Relaxed structures: SrZn2Sb2

Hydrostatic pressure was applied to SrZn2Sb2. The atoms and the lattice relaxed at each pressure.

SrZn2Sb2 (P-3m1), relaxed in RPBE+SOC (our DFT code):
{"group": "P-3m1", "cell": {"a": 4.614, "c": 7.869}, "sites": [["Sb", "2d", "1/3", "2/3", 0.2711], ["Sr", "1a", 0, 0, 0], ["Zn", "2d", "1/3", "2/3", 0.6344]]}

SrZn2Sb2 (P-3m1), at 2 GPa, relaxed in PBEsol (GPAW):
{"group": "P-3m1", "cell": {"a": 4.421, "c": 7.486}, "sites": [["Sb", "2d", "1/3", "2/3", 0.2685], ["Sr", "1a", 0, 0, 0], ["Zn", "2d", "1/3", "2/3", 0.6342]]}

SrZn2Sb2 (P-3m1), at 4 GPa, relaxed in PBEsol (GPAW):
{"group": "P-3m1", "cell": {"a": 4.378, "c": 7.386}, "sites": [["Sb", "2d", "1/3", "2/3", 0.2667], ["Sr", "1a", 0, 0, 0], ["Zn", "2d", "1/3", "2/3", 0.6342]]}

SrZn2Sb2 (P-3m1), at 6 GPa, relaxed in PBEsol (GPAW):
{"group": "P-3m1", "cell": {"a": 4.341, "c": 7.297}, "sites": [["Sb", "2d", "1/3", "2/3", 0.2651], ["Sr", "1a", 0, 0, 0], ["Zn", "2d", "1/3", "2/3", 0.6342]]}

SrZn2Sb2 (P-3m1), at 8 GPa, relaxed in PBEsol (GPAW):
{"group": "P-3m1", "cell": {"a": 4.309, "c": 7.218}, "sites": [["Sb", "2d", "1/3", "2/3", 0.2637], ["Sr", "1a", 0, 0, 0], ["Zn", "2d", "1/3", "2/3", 0.6342]]}

SrZn2Sb2 (P-3m1), at 8 GPa, relaxed in RPBE+SOC (our DFT code):
{"group": "P-3m1", "cell": {"a": 4.411, "c": 7.39}, "sites": [["Sb", "2d", "1/3", "2/3", 0.2637], ["Sr", "1a", 0, 0, 0], ["Zn", "2d", "1/3", "2/3", 0.634]]}
